Relaxed structures: TlPbTeCl

In TlPbTeCl, every Cl atom was replaced by Br or I. Each began in the structure of TlPbTeCl, and the atoms and the lattice relaxed within its symmetry.

TlPbTeCl (R3m), relaxed in PBEsol (VASP):
{"group": "R3m", "cell": {"a": 4.467, "c": 22.854}, "sites": [["Cl", "3a", 0, 0, 0.2422], ["Pb", "3a", 0, 0, 0.8343], ["Te", "3a", 0, 0, 0.4245], ["Tl", "3a", 0, 0, 0.9997]]}

TlPbTeCl (R3m), relaxed in vdW-DF-cx (Quantum ESPRESSO):
{"group": "R3m", "cell": {"a": 4.454, "c": 23.175}, "sites": [["Cl", "3a", 0, 0, 0.7569], ["Pb", "3a", 0, 0, 0.1662], ["Te", "3a", 0, 0, 0.5752], ["Tl", "3a", 0, 0, 0.001]]}

TlPbTeCl (R3m), relaxed in rSCAN (VASP):
{"group": "R3m", "cell": {"a": 4.524, "c": 23.458}, "sites": [["Cl", "3a", 0, 0, 0.7564], ["Pb", "3a", 0, 0, 0.1671], ["Te", "3a", 0, 0, 0.574], ["Tl", "3a", 0, 0, 0.0019]]}

TlPbTeBr (R3m), relaxed in PBEsol (VASP):
{"group": "R3m", "cell": {"a": 4.502, "c": 23.633}, "sites": [["Br", "3a", 0, 0, 0.2439], ["Pb", "3a", 0, 0, 0.8303], ["Te", "3a", 0, 0, 0.4241], ["Tl", "3a", 0, 0, 0.0024]]}

TlPbTeBr (R3m), relaxed in vdW-DF-cx (Quantum ESPRESSO):
{"group": "R3m", "cell": {"a": 4.49, "c": 23.941}, "sites": [["Br", "3a", 0, 0, 0.2444], ["Pb", "3a", 0, 0, 0.83], ["Te", "3a", 0, 0, 0.4244], ["Tl", "3a", 0, 0, 0.002]]}

TlPbTeBr (R3m), relaxed in rSCAN (VASP):
{"group": "R3m", "cell": {"a": 4.569, "c": 24.241}, "sites": [["Br", "3a", 0, 0, 0.2446], ["Pb", "3a", 0, 0, 0.8292], ["Te", "3a", 0, 0, 0.4256], ["Tl", "3a", 0, 0, 0.0013]]}

TlPbTeI (R3m), relaxed in PBEsol (VASP):
{"group": "R3m", "cell": {"a": 4.567, "c": 24.608}, "sites": [["I", "3a", 0, 0, 0.7553], ["Pb", "3a", 0, 0, 0.1747], ["Te", "3a", 0, 0, 0.5765], ["Tl", "3a", 0, 0, 0.9929]]}

TlPbTeI (R3m), relaxed in vdW-DF-cx (Quantum ESPRESSO):
{"group": "R3m", "cell": {"a": 4.557, "c": 24.894}, "sites": [["I", "3a", 0, 0, 0.7551], ["Pb", "3a", 0, 0, 0.1748], ["Te", "3a", 0, 0, 0.5762], ["Tl", "3a", 0, 0, 0.9932]]}

TlPbTeI (R3m), relaxed in rSCAN (VASP):
{"group": "R3m", "cell": {"a": 4.648, "c": 25.25}, "sites": [["I", "3a", 0, 0, 0.7555], ["Pb", "3a", 0, 0, 0.1757], ["Te", "3a", 0, 0, 0.575], ["Tl", "3a", 0, 0, 0.9932]]}

TlPbTeBr (R3m), held on the lattice of TlPbTeCl, relaxed in r2SCAN (VASP):
{"group": "R3m", "cell": {"a": 4.521, "c": 23.496}, "sites": [["Br", "3a", 0, 0, 0.7553], ["Pb", "3a", 0, 0, 0.1699], ["Te", "3a", 0, 0, 0.5754], ["Tl", "3a", 0, 0, 0.9987]]}

TlPbTeBr (R3m), held on the lattice of TlPbTeCl, relaxed in PBEsol (VASP):
{"group": "R3m", "cell": {"a": 4.467, "c": 22.854}, "sites": [["Br", "3a", 0, 0, 0.7554], ["Pb", "3a", 0, 0, 0.1688], ["Te", "3a", 0, 0, 0.5768], ["Tl", "3a", 0, 0, 0.9983]]}

TlPbTeBr (R3m), held on the lattice of TlPbTeCl, relaxed in vdW-DF-cx (Quantum ESPRESSO):
{"group": "R3m", "cell": {"a": 4.454, "c": 23.177}, "sites": [["Br", "3a", 0, 0, 0.7552], ["Pb", "3a", 0, 0, 0.1691], ["Te", "3a", 0, 0, 0.5765], ["Tl", "3a", 0, 0, 0.9985]]}

TlPbTeBr (R3m), held on the lattice of TlPbTeCl, relaxed in rSCAN (VASP):
{"group": "R3m", "cell": {"a": 4.524, "c": 23.458}, "sites": [["Br", "3a", 0, 0, 0.7553], ["Pb", "3a", 0, 0, 0.1698], ["Te", "3a", 0, 0, 0.5755], ["Tl", "3a", 0, 0, 0.9987]]}
